Relaxed structures: Ba2PbSn3O9

A uniaxial stress strained Ba2PbSn3O9 along [100]. Positive strain is tensile. The atoms and the rest of the lattice relaxed, so that the only stress is the imposed one.

Ba2PbSn3O9 (P4/mmm), unstable to distortion according to a learned potential, relaxed in r2SCAN (VASP):
{"group": "P4/mmm", "cell": {"a": 4.118, "c": 12.346}, "sites": [["Ba", "2h", 0.5, 0.5, 0.1683], ["O", "1b", 0, 0, 0.5], ["O", "2f", 0, 0.5, 0], ["O", "2g", 0, 0, 0.1678], ["O", "4i", 0, 0.5, 0.3358], ["Pb", "1d", 0.5, 0.5, 0.5], ["Sn", "1a", 0, 0, 0], ["Sn", "2g", 0, 0, 0.3355]]}

Ba2PbSn3O9 (P4/mmm), +1% uniaxial strain along [100], relaxed in r2SCAN (VASP):
{"group": "Pmmm", "cell": {"a": 4.108, "b": 4.159, "c": 12.317}, "sites": [["Ba", "2t", 0.5, 0.5, 0.1683], ["O", "1b", 0.5, 0, 0], ["O", "1c", 0, 0, 0.5], ["O", "1e", 0, 0.5, 0], ["O", "2q", 0, 0, 0.1678], ["O", "2r", 0, 0.5, 0.3362], ["O", "2s", 0.5, 0, 0.3354], ["Pb", "1h", 0.5, 0.5, 0.5], ["Sn", "1a", 0, 0, 0], ["Sn", "2q", 0, 0, 0.3355]]}

Ba2PbSn3O9 (P4/mmm), +1% uniaxial strain along [100], relaxed in PBE (VASP):
{"group": "Pmmm", "cell": {"a": 4.152, "b": 4.204, "c": 12.448}, "sites": [["Ba", "2t", 0.5, 0.5, 0.1682], ["O", "1b", 0.5, 0, 0], ["O", "1c", 0, 0, 0.5], ["O", "1e", 0, 0.5, 0], ["O", "2q", 0, 0, 0.1678], ["O", "2r", 0, 0.5, 0.3358], ["O", "2s", 0.5, 0, 0.3349], ["Pb", "1h", 0.5, 0.5, 0.5], ["Sn", "1a", 0, 0, 0], ["Sn", "2q", 0, 0, 0.3355]]}

Ba2PbSn3O9 (P4/mmm), +2% uniaxial strain along [100], relaxed in r2SCAN (VASP):
{"group": "Pmmm", "cell": {"a": 4.098, "b": 4.201, "c": 12.29}, "sites": [["Ba", "2t", 0.5, 0.5, 0.1683], ["O", "1b", 0.5, 0, 0], ["O", "1c", 0, 0, 0.5], ["O", "1e", 0, 0.5, 0], ["O", "2q", 0, 0, 0.1678], ["O", "2r", 0, 0.5, 0.3366], ["O", "2s", 0.5, 0, 0.335], ["Pb", "1h", 0.5, 0.5, 0.5], ["Sn", "1a", 0, 0, 0], ["Sn", "2q", 0, 0, 0.3355]]}

Ba2PbSn3O9 (P4/mmm), +2% uniaxial strain along [100], relaxed in PBE (VASP):
{"group": "Pmmm", "cell": {"a": 4.142, "b": 4.246, "c": 12.421}, "sites": [["Ba", "2t", 0.5, 0.5, 0.1682], ["O", "1b", 0.5, 0, 0], ["O", "1c", 0, 0, 0.5], ["O", "1e", 0, 0.5, 0], ["O", "2q", 0, 0, 0.1678], ["O", "2r", 0, 0.5, 0.3362], ["O", "2s", 0.5, 0, 0.3344], ["Pb", "1h", 0.5, 0.5, 0.5], ["Sn", "1a", 0, 0, 0], ["Sn", "2q", 0, 0, 0.3355]]}

Ba2PbSn3O9 (P4/mmm), +3% uniaxial strain along [100], relaxed in r2SCAN (VASP):
{"group": "Pmmm", "cell": {"a": 4.089, "b": 4.242, "c": 12.263}, "sites": [["Ba", "2t", 0.5, 0.5, 0.1683], ["O", "1b", 0.5, 0, 0], ["O", "1c", 0, 0, 0.5], ["O", "1e", 0, 0.5, 0], ["O", "2q", 0, 0, 0.1678], ["O", "2r", 0, 0.5, 0.337], ["O", "2s", 0.5, 0, 0.3346], ["Pb", "1h", 0.5, 0.5, 0.5], ["Sn", "1a", 0, 0, 0], ["Sn", "2q", 0, 0, 0.3355]]}

Ba2PbSn3O9 (P4/mmm), +3% uniaxial strain along [100], relaxed in PBE (VASP):
{"group": "Pmmm", "cell": {"a": 4.133, "b": 4.287, "c": 12.394}, "sites": [["Ba", "2t", 0.5, 0.5, 0.1683], ["O", "1b", 0.5, 0, 0], ["O", "1c", 0, 0, 0.5], ["O", "1e", 0, 0.5, 0], ["O", "2q", 0, 0, 0.1678], ["O", "2r", 0, 0.5, 0.3366], ["O", "2s", 0.5, 0, 0.334], ["Pb", "1h", 0.5, 0.5, 0.5], ["Sn", "1a", 0, 0, 0], ["Sn", "2q", 0, 0, 0.3355]]}

Ba2PbSn3O9 (P4/mmm), +3% uniaxial strain along [100], other dimensions held, relaxed in r2SCAN (VASP):
{"group": "Pmmm", "cell": {"a": 4.118, "b": 4.242, "c": 12.346}, "sites": [["Ba", "2t", 0.5, 0.5, 0.1684], ["O", "1b", 0.5, 0, 0], ["O", "1c", 0, 0, 0.5], ["O", "1e", 0, 0.5, 0], ["O", "2q", 0, 0, 0.1678], ["O", "2r", 0, 0.5, 0.3368], ["O", "2s", 0.5, 0, 0.3349], ["Pb", "1h", 0.5, 0.5, 0.5], ["Sn", "1a", 0, 0, 0], ["Sn", "2q", 0, 0, 0.3356]]}

Ba2PbSn3O9 (P4/mmm), +3% uniaxial strain along [100], other dimensions held, relaxed in PBE (VASP):
{"group": "Pmmm", "cell": {"a": 4.163, "b": 4.287, "c": 12.477}, "sites": [["Ba", "2t", 0.5, 0.5, 0.1683], ["O", "1b", 0.5, 0, 0], ["O", "1c", 0, 0, 0.5], ["O", "1e", 0, 0.5, 0], ["O", "2q", 0, 0, 0.1678], ["O", "2r", 0, 0.5, 0.3364], ["O", "2s", 0.5, 0, 0.3343], ["Pb", "1h", 0.5, 0.5, 0.5], ["Sn", "1a", 0, 0, 0], ["Sn", "2q", 0, 0, 0.3355]]}
